Relaxed structures: ZrN

Superlattices of ZrN and TiN were built with (0001) interfaces. Each has n planes of Zr and then n of Ti, and n was varied. Each stands free: its atoms and lattice relaxed, so the two kinds of layer share one in-plane lattice. The two pure crystals are given unstrained, in the same structure.

ZrTiN2 (P-6m2), 1 + 1 superlattice, relaxed in PBE (VASP):
{"group": "P-6m2", "cell": {"a": 3.077, "c": 5.313}, "sites": [["N", "2i", "2/3", "1/3", 0.2376], ["Ti", "1a", 0, 0, 0], ["Zr", "1d", "1/3", "2/3", 0.5]]}

ZrTiN2 (P-3m1), 2 + 2 superlattice, relaxed in PBE (VASP):
{"group": "P-3m1", "cell": {"a": 3.075, "c": 10.651}, "sites": [["N", "1a", 0, 0, 0], ["N", "1b", 0, 0, 0.5], ["N", "2c", 0, 0, 0.2373], ["Ti", "2d", "1/3", "2/3", 0.8819], ["Zr", "2d", "1/3", "2/3", 0.3685]]}

ZrTiN2 (P-6m2), 3 + 3 superlattice, relaxed in PBE (VASP):
{"group": "P-6m2", "cell": {"a": 3.076, "c": 15.969}, "sites": [["N", "2i", "2/3", "1/3", 0.0792], ["N", "2i", "2/3", "1/3", 0.2375], ["N", "2i", "2/3", "1/3", 0.4123], ["Ti", "1c", "1/3", "2/3", 0], ["Ti", "2g", 0, 0, 0.1579], ["Zr", "1b", 0, 0, 0.5], ["Zr", "2h", "1/3", "2/3", 0.3244]]}

ZrTiN2 (P-3m1), 4 + 4 superlattice, relaxed in PBE (VASP):
{"group": "P-3m1", "cell": {"a": 3.076, "c": 21.297}, "sites": [["N", "1a", 0, 0, 0], ["N", "1b", 0, 0, 0.5], ["N", "2c", 0, 0, 0.1188], ["N", "2c", 0, 0, 0.2374], ["N", "2c", 0, 0, 0.3686], ["Ti", "2d", "1/3", "2/3", 0.0593], ["Ti", "2d", "1/3", "2/3", 0.8224], ["Zr", "2d", "1/3", "2/3", 0.3026], ["Zr", "2d", "1/3", "2/3", 0.5659]]}

TiN (P63/mmc), relaxed in PBE (VASP):
{"group": "P6_3/mmc", "cell": {"a": 2.941, "c": 5.123}, "sites": [["N", "2a", 0, 0, 0], ["Ti", "2c", "1/3", "2/3", 0.25]]}
